Relaxed structures: ZnCd3Te4

A uniaxial stress strained ZnCd3Te4 along [110]. Positive strain is tensile. The atoms and the rest of the lattice relaxed, so that the only stress is the imposed one.

ZnCd3Te4 (P-43m), -1.2% uniaxial strain along [110], relaxed in LDA (VASP):
{"group": "Cmm2", "cell": {"a": 8.827, "b": 8.937, "c": 6.366}, "sites": [["Cd", "2b", 0, 0.5, 0.998], ["Cd", "4c", 0.25, 0.25, 0.4988], ["Te", "4d", 0.2398, 0, 0.2408], ["Te", "4e", 0, 0.2392, 0.7616], ["Zn", "2a", 0, 0, 0.9997]]}

ZnCd3Te4 (P-43m), -2.4% uniaxial strain along [110], relaxed in LDA (VASP):
{"group": "Cmm2", "cell": {"a": 8.72, "b": 8.94, "c": 6.414}, "sites": [["Cd", "2b", 0, 0.5, 0.9954], ["Cd", "4c", 0.25, 0.25, 0.4975], ["Te", "4d", 0.2402, 0, 0.2421], ["Te", "4e", 0, 0.2387, 0.7629], ["Zn", "2a", 0, 0, 0.9997]]}

ZnCd3Te4 (P-43m), -3.6% uniaxial strain along [110], relaxed in LDA (VASP):
{"group": "Cmm2", "cell": {"a": 8.612, "b": 8.944, "c": 6.46}, "sites": [["Cd", "2b", 0, 0.5, 0.9926], ["Cd", "4c", 0.25, 0.25, 0.4962], ["Te", "4d", 0.2408, 0, 0.2434], ["Te", "4e", 0, 0.2382, 0.7641], ["Zn", "2a", 0, 0, 0]]}

ZnCd3Te4 (P-43m), -3.6% uniaxial strain along [110], other dimensions held, relaxed in LDA (VASP):
{"group": "Cmm2", "cell": {"a": 8.612, "b": 8.934, "c": 6.317}, "sites": [["Cd", "2b", 0, 0.5, 0.9915], ["Cd", "4c", 0.25, 0.25, 0.4961], ["Te", "4d", 0.241, 0, 0.2433], ["Te", "4e", 0, 0.2378, 0.7645], ["Zn", "2a", 0, 0, 0.0007]]}
